Computed properties of In2GaSbN4 (P3m1)

In2GaSbN4 was built from In2GaAlN4 (P3m1; itself made from GaN by substitution) by replacing Al by Sb.

The geometry is from PBEsol (VASP, 520 eV cutoff) under symmetry constraints. Values from the machine-learned potential MACE-MPA-0 follow a separate relaxation.

Computing times, on virtual CPUs of a shared server
Method | k-points | One run
PBEsol (VASP) | 14×14×4 | 5.3 min on 1 CPU
MACE-MPA-0 | n/a | under 1 s on 1 CPU
One run is the wall time to compute the 8-atom cell from scratch, at fixed geometry with those k-points, plus any analysis of its bands, orbitals and charges, which differs between methods.

A machine-learned potential finds that this structure, once disturbed, distorts and gains at least 43 meV per atom. The density of states is a broadened average over interpolated bands, and can be 20% or more from the value at the Fermi level itself.

data_In2GaSbN4
_symmetry_space_group_name_H-M 'P3m1'
_symmetry_Int_Tables_number 156
_cell_length_a 3.445
_cell_length_b 3.445
_cell_length_c 11.77
_cell_angle_alpha 90
_cell_angle_beta 90
_cell_angle_gamma 120
loop_
_atom_site_label
_atom_site_fract_x
_atom_site_fract_y
_atom_site_fract_z
N1 0.3333 0.6667 0.5418
N2 0 0 0.8351
N3 0.3333 0.6667 0.0835
N4 0 0 0.2922
Sb1 0.3333 0.6667 0.7472
Ga1 0.3333 0.6667 0.249
In1 0 0 0.4792
In2 0 0 0.0221

Method | Formation energy (eV/atom) | Volume per atom (Å³) | Density of states at E_F (states/eV per atom)
PBEsol | 0.128 | 15.12 | 0.23
MACE-MPA-0 | 0.134 | 15.91 | n/a

It has no band gap in PBEsol. The tight-binding model GFN1-xTB has no result, as it relaxes the crystal to another structure.

At 0 K, MACE-MPA-0 finds almost no stiffness against one strain. In PBEsol it is unstable against its elements.